Crystal record: Ag2Co2TeO6 (C2/m)

This crystal was modelled from Ag2Zn2TeO6 (C2/m) by replacing Zn by Co.

Method
The geometry is from r2SCAN (VASP, 520 eV cutoff) under symmetry constraints. Single-point runs followed with the hybrid HSE06 (VASP). Values from PBEsol (VASP) follow a separate relaxation.

Computing times, on virtual CPUs of a shared AMD EPYC server
Method | k-points | One run
r2SCAN (VASP) | 7×7×5 | not given
PBEsol (VASP) | 7×7×5 | not given
r2SCAN+rVV10 (VASP) | 7×7×5 | not given
HSE06 (VASP) | 4×4×3 | not given
PBEsol+DMFT (w2dynamics) | 8×8×6 | 15 min on 8 CPUs
One run is the wall time to compute the 11-atom cell from scratch, at fixed geometry with those k-points, plus any analysis of its bands, orbitals and charges, which differs between methods. DMFT's k-points and times are for primitive cells, which can have fewer atoms, and one run covers its bands and all the iterations of its loop.

Spin-orbit coupling is left out of the properties listed below, though the crystal holds Te. Bulk Ag2Co2TeO6 was computed with parallel spins. At its relaxed geometry under PBEsol, one antiparallel start ends about 70 meV per magnetic atom higher, and no other order was tried.

Structure
data_Ag2Co2TeO6
_symmetry_space_group_name_H-M 'C2/m'
_symmetry_Int_Tables_number 12
_cell_length_a 5.328
_cell_length_b 9.176
_cell_length_c 6.323
_cell_angle_alpha 90
_cell_angle_beta 99.74
_cell_angle_gamma 90
loop_
_atom_site_label
_atom_site_fract_x
_atom_site_fract_y
_atom_site_fract_z
O1 0.3392 0 0.6607
O2 0.1209 0.1583 0.3339
Co1 0 0.3386 0.5
Ag1 0 0.1642 0
Te1 0 0 0.5

Properties
Band gap (eV): r2SCAN gives 0.40, HSE06 gives 2.10, PBEsol gives 0.00
Formation energy (eV/atom): r2SCAN gives −0.948, PBEsol gives −0.689
Spin moment per atom (μB): r2SCAN gives 0.55, HSE06 gives 0.55, PBEsol gives 0.55
Volume per atom (Å³): r2SCAN gives 13.85, PBEsol gives 13.46

In r2SCAN the valence edge is mainly Co d. The machine-learned potential MACE-MPA-0 disagrees on the volume per atom, giving 14.87 Å³. The Bethe-Salpeter method HSE06+BSE in the program VASP has no result, as its attraction between an electron and a hole came out nearly as large as the gap, or larger. Dynamical mean-field theory (PBEsol+DMFT in w2dynamics; U = 8.1 eV and J = 0.88 eV on Co d; a static U of 8 eV on O p and 2 eV on Te p) describes the paramagnet at 600 K. Such results depend on U and J, and a gap is typically 0.6 eV off. The paramagnet is an insulator, whose states are 53% Co d just below the gap and 1% just above. It has a gap of about 1.4 eV and unscreened d moments of up to 2.9 μB.

Stability
At 0 K, the machine-learned potential MACE-MPA-0 finds no imaginary vibration in a supercell of 44 atoms.